Tetragonal IrTi4Al5 from first principles

IrTi4Al5 was modelled from IrCu4Al5 (P4/m; itself made from AlCu by substitution) by replacing Cu by Ti.

Method
We optimised the atoms and lattice with plane-wave PBEsol in Quantum ESPRESSO, keeping the symmetry. For comparison we relaxed it with the machine-learned potential PET-MAD-S 1.6 and revPBE (VASP).

Computing times, on virtual CPUs of a shared server
Method | k-points | One run
PBEsol (Quantum ESPRESSO) | 5×5×11 | 2.1 min on 6 CPUs
revPBE (VASP) | 5×5×11 | not given
PET-MAD-S 1.6 | n/a | under 1 s on 1 CPU
One run is the wall time to compute the 10-atom cell from scratch, at fixed geometry with those k-points, plus any analysis of its bands, orbitals and charges, which differs between methods.

A machine-learned potential finds that this structure, once disturbed, distorts and gains at least 19 meV per atom. The density of states is a broadened average over interpolated bands, and can be 20% or more from the value at the Fermi level itself.

Structure
The crystal is tetragonal (P4/m). Its primitive cell in POSCAR format:
IrTi4Al5
1.0
7.2395 0 0
0 7.2395 0
0 0 2.9349
Al Ti Ir
5 4 1
Direct
0.7671 0.606 0
0.394 0.7671 0
0 0 0
0.606 0.2329 0
0.2329 0.394 0
0.6806 0.9165 0.5
0.3194 0.0835 0.5
0.9165 0.3194 0.5
0.0835 0.6806 0.5
0.5 0.5 0.5

Stability
At 0 K, PET-MAD-S 1.6 finds it unstable against strain.

Properties
Property | Method and value
Formation energy (eV/atom) | PBEsol gives −0.452, PET-MAD-S 1.6 gives −0.466, revPBE gives −0.449
Volume per atom (Å³) | PBEsol gives 15.38, PET-MAD-S 1.6 gives 15.74, revPBE gives 16.09
Density of states at E_F (states/eV per atom) | PBEsol gives 0.67, revPBE gives 0.71

It has no band gap in PBEsol, and the states at the Fermi level are mainly Ti d.